Relaxed structures: WIr3

In WIr3, one Ir atom in 18 was replaced by Co, Ni or Ru. All runs used one cell of 24 atoms, in which the atoms and the lattice relaxed.

WIr3 (P63/mmc), relaxed in r2SCAN+rVV10:
{"group": "P6_3/mmc", "cell": {"a": 5.491, "c": 4.389}, "sites": [["Ir", "6h", 0.1663, 0.3326, 0.25], ["W", "2d", "1/3", "2/3", 0.75]]}

Co substituting for Ir in WIr3 (P63/mmc), 1 in 18, relaxed in r2SCAN:
24
Lattice="2.7446 -4.7522 -4.3842 -5.489 0 -4.3841 2.7446 4.7522 -4.3842" pbc="T T T"
Ir 0.002 1.574 -9.853
Ir -1.354 -0.804 -9.845
Ir 1.353 -0.803 -9.845
Ir -1.369 -3.938 -7.675
W -2.714 -1.582 -7.673
Co 0 -1.59 -7.672
W 2.714 -1.582 -7.672
Ir -1.36 0.78 -7.672
Ir 1.36 0.78 -7.673
Ir 4.121 0.793 -7.676
Ir -2.748 3.171 -7.669
W 0 3.175 -7.672
Ir 2.745 -3.175 -5.48
W 0 -3.146 -5.497
Ir -4.115 -0.792 -5.48
Ir -1.353 -0.803 -5.499
Ir 1.355 -0.804 -5.5
W -2.744 1.606 -5.463
Ir -0.002 1.574 -5.492
W 2.745 1.582 -5.48
Ir 1.37 3.96 -5.481
Ir 0.004 -1.581 -3.291
Ir -1.375 0.814 -3.285
Ir 1.368 0.793 -3.284

Co substituting for Ir in WIr3 (P63/mmc), 1 in 18, relaxed in PBEsol:
24
Lattice="2.7349 -4.7364 -4.3697 -5.4697 0 -4.3696 2.7349 4.7364 -4.3697" pbc="T T T"
Ir -1.35 -0.8 -9.814
Ir 1.348 -0.798 -9.814
Ir 0.002 1.569 -9.821
Ir 4.107 0.789 -7.651
Ir -1.365 -3.928 -7.65
W -2.705 -1.576 -7.648
Co 0 -1.586 -7.647
W 2.705 -1.576 -7.646
Ir -1.355 0.777 -7.646
Ir 1.355 0.777 -7.648
Ir -2.738 3.161 -7.643
W 0 3.164 -7.647
Ir 2.735 -3.164 -5.462
W -0.001 -3.136 -5.48
Ir -4.101 -0.789 -5.462
Ir -1.348 -0.798 -5.48
Ir 1.35 -0.8 -5.48
Ir -0.002 1.569 -5.472
W 2.735 1.577 -5.462
Ir 1.366 3.947 -5.462
W -2.734 1.6 -5.444
Ir 0.003 -1.576 -3.281
Ir -1.37 0.808 -3.274
Ir 1.363 0.789 -3.273

Co substituting for Ir in WIr3 (P63/mmc), 1 in 18, relaxed in r2SCAN+rVV10:
24
Lattice="2.737 -4.7392 -4.3733 -5.4738 0 -4.3732 2.737 4.7392 -4.3733" pbc="T T T"
Ir -1.351 -0.802 -9.821
Ir 1.349 -0.801 -9.821
Ir 0.002 1.57 -9.829
Ir -1.366 -3.928 -7.656
W -2.706 -1.578 -7.654
Co 0 -1.585 -7.653
W 2.707 -1.578 -7.652
Ir -1.356 0.777 -7.652
Ir 1.356 0.777 -7.654
Ir 4.11 0.79 -7.657
W 0 3.166 -7.653
Ir -2.74 3.163 -7.65
Ir 2.737 -3.167 -5.467
W 0 -3.137 -5.484
Ir -4.104 -0.79 -5.466
Ir -1.349 -0.801 -5.485
Ir 1.351 -0.802 -5.486
Ir -0.001 1.57 -5.478
W 2.737 1.578 -5.467
Ir 1.367 3.95 -5.467
W -2.736 1.602 -5.449
Ir 0.004 -1.577 -3.283
Ir -1.371 0.811 -3.277
Ir 1.364 0.79 -3.276

Co substituting for Ir in WIr3 (P63/mmc), 1 in 18, relaxed in HSE06:
24
Lattice="2.7323 -4.7307 -4.3643 -5.4638 0 -4.3638 2.7323 4.7307 -4.3643" pbc="T T T"
Ir -1.348 -0.801 -9.803
Ir 1.348 -0.8 -9.805
Ir 0.003 1.565 -9.805
Ir -1.366 -3.92 -7.643
W -2.699 -1.575 -7.637
Co 0 -1.566 -7.637
W 2.7 -1.575 -7.638
Ir -1.353 0.771 -7.636
Ir 1.354 0.771 -7.638
Ir 4.104 0.791 -7.646
Ir -2.737 3.157 -7.633
W 0 3.161 -7.637
Ir 2.732 -3.162 -5.455
W -0.001 -3.132 -5.469
Ir -4.098 -0.791 -5.454
Ir -1.347 -0.8 -5.469
Ir 1.349 -0.801 -5.471
Ir -0.002 1.565 -5.47
W 2.732 1.574 -5.455
Ir 1.366 3.94 -5.456
W -2.73 1.599 -5.441
Ir 0.005 -1.574 -3.277
Ir -1.365 0.81 -3.267
Ir 1.361 0.791 -3.265

Ni substituting for Ir in WIr3 (P63/mmc), 1 in 18, relaxed in r2SCAN:
24
Lattice="2.7466 -4.7532 -4.3871 -5.4935 0 -4.3874 2.7466 4.7532 -4.3871" pbc="T T T"
Ir -1.364 -0.806 -9.865
Ir 1.359 -0.805 -9.864
Ir 0.003 1.569 -9.856
Ir -1.38 -3.939 -7.685
W -2.719 -1.58 -7.677
Ni 0 -1.604 -7.678
W 2.718 -1.58 -7.678
Ir -1.365 0.788 -7.678
Ir 1.364 0.788 -7.677
Ir 4.129 0.799 -7.687
Ir -2.753 3.173 -7.672
W 0 3.18 -7.678
Ir 2.747 -3.178 -5.484
W -0.003 -3.149 -5.493
Ir -4.117 -0.795 -5.484
Ir -1.36 -0.805 -5.491
Ir 1.364 -0.806 -5.49
W -2.745 1.604 -5.475
Ir -0.004 1.569 -5.499
W 2.747 1.582 -5.484
Ir 1.37 3.959 -5.484
Ir 0.006 -1.581 -3.296
Ir -1.367 0.814 -3.283
Ir 1.364 0.799 -3.281

Ni substituting for Ir in WIr3 (P63/mmc), 1 in 18, relaxed in PBEsol:
24
Lattice="2.7367 -4.7377 -4.3726 -5.4738 0 -4.3729 2.7367 4.7377 -4.3726" pbc="T T T"
Ir -1.358 -0.801 -9.833
Ir 1.354 -0.8 -9.832
Ir 0.003 1.566 -9.825
Ir -1.375 -3.93 -7.659
W -2.71 -1.575 -7.652
Ni 0 -1.596 -7.652
W 2.71 -1.575 -7.653
Ir -1.359 0.785 -7.652
Ir 1.359 0.785 -7.652
Ir 4.113 0.795 -7.661
W 0 3.169 -7.652
Ir -2.742 3.161 -7.647
Ir 2.737 -3.166 -5.466
W -0.002 -3.14 -5.475
Ir -4.104 -0.791 -5.467
Ir -1.354 -0.8 -5.473
Ir 1.358 -0.801 -5.471
W -2.735 1.598 -5.457
Ir -0.003 1.566 -5.48
W 2.737 1.577 -5.466
Ir 1.367 3.946 -5.465
Ir 0.005 -1.576 -3.285
Ir -1.362 0.808 -3.272
Ir 1.36 0.795 -3.27

Ni substituting for Ir in WIr3 (P63/mmc), 1 in 18, relaxed in r2SCAN+rVV10:
24
Lattice="2.7389 -4.74 -4.3763 -5.4782 0 -4.3766 2.7389 4.74 -4.3763" pbc="T T T"
Ir -1.36 -0.803 -9.841
Ir 1.355 -0.802 -9.84
Ir 0.003 1.565 -9.832
Ir -1.376 -3.929 -7.666
W -2.711 -1.575 -7.659
Ni 0 -1.598 -7.659
W 2.711 -1.575 -7.659
Ir -1.36 0.785 -7.659
Ir 1.36 0.785 -7.659
Ir 4.117 0.797 -7.668
Ir -2.745 3.164 -7.654
W 0 3.171 -7.659
Ir 2.739 -3.169 -5.47
W -0.003 -3.14 -5.48
Ir -4.106 -0.792 -5.471
Ir -1.356 -0.802 -5.478
Ir 1.359 -0.803 -5.477
W -2.737 1.6 -5.461
Ir -0.003 1.565 -5.485
W 2.739 1.578 -5.47
Ir 1.367 3.948 -5.47
Ir 0.005 -1.576 -3.287
Ir -1.363 0.812 -3.275
Ir 1.361 0.797 -3.273

Ni substituting for Ir in WIr3 (P63/mmc), 1 in 18, relaxed in HSE06:
24
Lattice="2.7339 -4.734 -4.3669 -5.4687 0 -4.3675 2.7339 4.734 -4.3669" pbc="T T T"
Ir -1.365 -0.802 -9.832
Ir 1.355 -0.8 -9.829
Ir 0.005 1.559 -9.806
Ir -1.383 -3.923 -7.654
Ir 4.114 0.801 -7.656
W -2.7 -1.57 -7.641
Ni -0.001 -1.618 -7.642
W 2.699 -1.57 -7.644
Ir -1.361 0.785 -7.643
Ir 1.36 0.785 -7.642
Ir -2.742 3.161 -7.634
W -0.001 3.169 -7.642
Ir 2.734 -3.167 -5.459
W -0.004 -3.131 -5.473
Ir -4.1 -0.794 -5.46
Ir -1.356 -0.8 -5.456
Ir 1.364 -0.802 -5.453
Ir -0.006 1.559 -5.479
W 2.734 1.577 -5.459
Ir 1.365 3.94 -5.458
W -2.731 1.603 -5.445
Ir 0.007 -1.573 -3.284
Ir -1.352 0.811 -3.264
Ir 1.354 0.801 -3.261

Ru substituting for Ir in WIr3 (P63/mmc), 1 in 18, relaxed in r2SCAN:
24
Lattice="2.7502 -4.7714 -4.393 -5.5003 0 -4.3929 2.7502 4.7714 -4.393" pbc="T T T"
Ir -1.37 -0.796 -9.877
Ir 1.368 -0.798 -9.878
Ir 0 1.587 -9.884
Ir -1.374 -3.976 -7.687
W -2.737 -1.591 -7.688
Ru 0 -1.587 -7.688
W 2.738 -1.591 -7.687
Ir -1.371 0.79 -7.687
Ir 1.371 0.79 -7.688
Ir 4.128 0.793 -7.687
Ir -2.755 3.184 -7.686
W 0 3.179 -7.688
W 0 -3.172 -5.505
Ir 2.75 -3.182 -5.491
Ir -4.129 -0.792 -5.49
Ir -1.368 -0.798 -5.497
Ir 1.37 -0.796 -5.498
W -2.75 1.599 -5.477
Ir 0 1.587 -5.491
W 2.75 1.59 -5.491
Ir 1.379 3.979 -5.492
Ir 0.005 -1.587 -3.297
Ir -1.376 0.796 -3.296
Ir 1.373 0.793 -3.295

Ru substituting for Ir in WIr3 (P63/mmc), 1 in 18, relaxed in PBEsol:
24
Lattice="2.7407 -4.7538 -4.379 -5.4812 0 -4.379 2.7407 4.7538 -4.379" pbc="T T T"
Ir 0 1.58 -9.853
Ir -1.364 -0.793 -9.846
Ir 1.363 -0.795 -9.847
Ir -1.37 -3.961 -7.663
W -2.728 -1.585 -7.664
Ru 0 -1.58 -7.663
W 2.728 -1.585 -7.662
Ir -1.366 0.786 -7.663
Ir 1.366 0.786 -7.664
Ir 4.114 0.791 -7.663
Ir -2.744 3.174 -7.661
W 0 3.168 -7.663
W 0 -3.161 -5.487
Ir 2.741 -3.172 -5.474
Ir -4.114 -0.79 -5.473
Ir -1.363 -0.795 -5.48
Ir 1.364 -0.793 -5.481
W -2.74 1.593 -5.46
Ir 0 1.58 -5.474
W 2.741 1.584 -5.474
Ir 1.374 3.964 -5.475
Ir 0.004 -1.58 -3.286
Ir -1.371 0.793 -3.285
Ir 1.368 0.791 -3.284

Ru substituting for Ir in WIr3 (P63/mmc), 1 in 18, relaxed in r2SCAN+rVV10:
24
Lattice="2.7426 -4.7579 -4.3826 -5.4851 0 -4.3825 2.7426 4.7579 -4.3826" pbc="T T T"
Ir -1.366 -0.793 -9.854
Ir 1.364 -0.796 -9.855
Ir 0 1.582 -9.861
Ir -1.371 -3.965 -7.669
W -2.73 -1.587 -7.67
Ru 0 -1.582 -7.669
W 2.73 -1.587 -7.669
Ir -1.367 0.787 -7.669
Ir 1.367 0.787 -7.67
Ir 4.116 0.791 -7.669
Ir -2.747 3.176 -7.668
W 0 3.17 -7.669
W 0 -3.164 -5.492
Ir 2.743 -3.174 -5.478
Ir -4.117 -0.79 -5.477
Ir -1.364 -0.796 -5.484
Ir 1.366 -0.793 -5.485
W -2.742 1.594 -5.464
Ir 0 1.582 -5.478
W 2.743 1.585 -5.478
Ir 1.375 3.968 -5.479
Ir 0.005 -1.582 -3.289
Ir -1.372 0.793 -3.288
Ir 1.369 0.791 -3.287

Ru substituting for Ir in WIr3 (P63/mmc), 1 in 18, relaxed in HSE06:
24
Lattice="2.7379 -4.7504 -4.3716 -5.4757 0 -4.3715 2.7379 4.7504 -4.3716" pbc="T T T"
Ir -1.363 -0.793 -9.827
Ir 1.361 -0.796 -9.829
Ir 0 1.58 -9.838
W -2.724 -1.585 -7.651
Ru 0 -1.578 -7.65
Ir 1.364 0.786 -7.651
W 0 3.165 -7.65
Ir -1.368 -3.959 -7.648
W 2.724 -1.585 -7.649
Ir -1.364 0.786 -7.65
Ir 4.11 0.789 -7.649
Ir -2.743 3.171 -7.649
W 0 -3.157 -5.48
Ir 2.738 -3.169 -5.464
Ir -4.111 -0.787 -5.463
Ir -1.361 -0.796 -5.472
Ir 1.363 -0.793 -5.473
Ir 0 1.58 -5.463
W 2.738 1.583 -5.464
Ir 1.373 3.963 -5.466
W -2.738 1.593 -5.449
Ir 0.005 -1.579 -3.28
Ir -1.369 0.791 -3.28
Ir 1.366 0.789 -3.28
